Crystal record: CrFeCo3Cu3 (P-4m2)

This crystal was modelled from MoFeCo3Cu3 (P-4m2; itself made from MnNi3 by substitution) by replacing Mo by Cr.

Structure relaxed by PBEsol in the program VASP. Relaxed separately: the machine-learned potential MACE-MPA-0.

Computing times, on virtual CPUs of a shared server
Method | k-points | One run
PBEsol (VASP) | 11×11×5 | 3.6 min on 4 CPUs
MACE-MPA-0 | n/a | under 1 s on 1 CPU
One run is the wall time to compute the 8-atom cell from scratch, at fixed geometry with those k-points, plus any analysis of its bands, orbitals and charges, which differs between methods.

The density of states is a broadened average over interpolated bands, and can be 20% or more from the value at the Fermi level itself. The spins were started parallel, and another order may lie lower.

Property | Method and value
Formation energy (eV/atom) | PBEsol gives 0.189, MACE-MPA-0 gives 0.172
Spin moment per atom (μB) | PBEsol gives 0.81
Volume per atom (Å³) | PBEsol gives 10.84, MACE-MPA-0 gives 11.62
Bulk modulus (GPa) | MACE-MPA-0 gives 154
Density of states at E_F (states/eV per atom) | PBEsol gives 1.05

It has no band gap in PBEsol, and the states at the Fermi level are mainly Co d and Cr d.

At 0 K, MACE-MPA-0 finds no imaginary vibration in a supercell of 32 atoms. In PBEsol it is unstable against its elements.

The crystal is tetragonal, P-4m2 (No. 115), with a = 3.505 Å, c = 7.058 Å. Its sites are Fe 1a (0, 0, 0); Co 2g (1/2, 0, 0.257), 1c (1/2, 1/2, 1/2); Cu 1b (1/2, 1/2, 0), 2g (0, 1/2, 0.250); Cr 1d (0, 0, 1/2).